Na4NiFe2O6 (C2/m)

The starting structure is that of K4Ni3O6 (C2/m), with the Ni on one of its sites replaced by Fe, and K replaced by Na.

Method
VASP relaxed the atoms and the lattice in PBE+U, with PBE PAW potentials (O, Na_pv, Fe_pv, Ni_pv), a 520 eV cutoff, Gaussian smearing of 0.05 eV, U = 5.3 eV on Fe d, U = 6.2 eV on Ni d and 4×3×4 k-points along the computed cell's own vectors. r2SCAN was run once at that geometry, with no U, from the same starting spins. The spins are collinear and spin–orbit coupling is left out, so no moment has an orbital part. An atom's moment is the part within a sphere round it, so the atoms' moments needn't add up to the cell's. In a test, such moments on V to Ni lay typically 0.2 to 0.4 μB from measured ordered moments. In a test, a search of spin orders like the one below ended with antiparallel spins for three in four known antiferromagnets, and with parallel ones for seven in eight ferromagnets.

Computing times, on virtual CPUs of a shared server
Method | k-points | Work | Runs | Total CPU time
PBE+U (VASP) | 4×3×4 | 1 cell of 26 atoms, relaxed | 28 | 49 h
r2SCAN (VASP) | 4×3×4 | 1 cell of 26 atoms, fixed geometry | 1 | 2.5 h
A total includes any relaxation, mostly from another method's geometry, and further runs for band edges, spin states, other properties or references, whose cells and meshes can differ.

A machine-learned potential finds that the relaxed structure, once disturbed, distorts and gains about 28 meV per atom or more. The PBE+U formation energy is against the pure elements, each relaxed by the same method but with no U on Fe or Ni. It includes the fitted corrections of Wang et al. (2021) that the Materials Project uses: −0.687 eV for each O, −2.256 eV for each Fe and −2.541 eV for each Ni. In a test on known compounds, such values lay typically 0.05 eV per atom from measured enthalpies, and over 0.18 in one case of ten. It doesn't show whether the crystal is stable against other compounds.

Structure
The crystal is monoclinic (C2/m). Its 26-atom cell in extended XYZ format, in Å:
26
Lattice="0 -5.7794 0 7.9592 0 0.0837 -4.0454 -2.8897 7.8592" pbc="T T T"
O 3.31 -7.397 6.664
O 3.31 -4.162 6.664
O 4.583 -4.162 1.321
O 4.583 -1.618 1.321
O 3.947 -1.644 3.992
O 3.947 -4.135 3.992
O -0.67 -4.507 6.622
O -0.67 -7.052 6.622
O 0.604 -1.272 1.279
O 0.604 -4.507 1.279
O -0.033 -4.534 3.951
O -0.033 -7.025 3.951
Na 5.164 -5.779 2.893
Na 2.729 -5.779 5.092
Na -2.839 -5.779 7.173
Na 2.773 -5.779 0.728
Na 1.184 -2.89 2.851
Na -1.25 -2.89 5.05
Na 1.141 -2.89 7.215
Na 6.753 -2.89 0.77
Fe -0.354 -5.779 5.309
Fe 0.288 -5.779 2.592
Fe 3.625 -2.89 5.351
Fe 4.268 -2.89 2.634
Ni 0 0 0
Ni 3.98 -2.89 0.042

Spin moments in μB, in the same order of atoms:
PBE+U: 0.00 0.00 0.00 0.00 0.00 0.00 0.00 0.00 0.00 0.00 0.00 0.00 0.00 0.00 0.00 0.00 0.00 0.00 0.00 0.00 2.97 −2.97 −2.97 2.97 −0.03 0.03
r2SCAN: −0.06 −0.06 0.06 0.06 0.00 0.00 0.06 0.06 −0.06 −0.06 0.00 0.00 0.00 0.00 0.00 0.00 0.00 0.00 0.00 0.00 2.71 −2.71 −2.71 2.71 −0.08 0.08

Results
Net spin moment of the 26-atom cell: PBE+U gives 0.00 μB, r2SCAN gives 0.00 μB
Formation energy: PBE+U gives −1.529 eV/atom
Volume: PBE+U gives 13.98 Å³ per atom

In PBE+U the state given has antiparallel spins that cancel, and a gap at the computed k-points. Its spins started with sizes of 5 μB on Fe and 3 μB on Ni. The cell was doubled to hold this order. The crystal was first relaxed from a start with parallel spins, and two other patterns of signs were then tried at that geometry. The lower lay 15 meV per atom of Fe or Ni below the first state, so it was relaxed in its turn and is the one given. The first had parallel spins, with a net moment of 16.00 μB for this cell. An order that wasn't tried may lie lower. The relaxation kept the symmetry of the atoms and their starting spins. Any distortions of under 0.02 Å were then averaged out.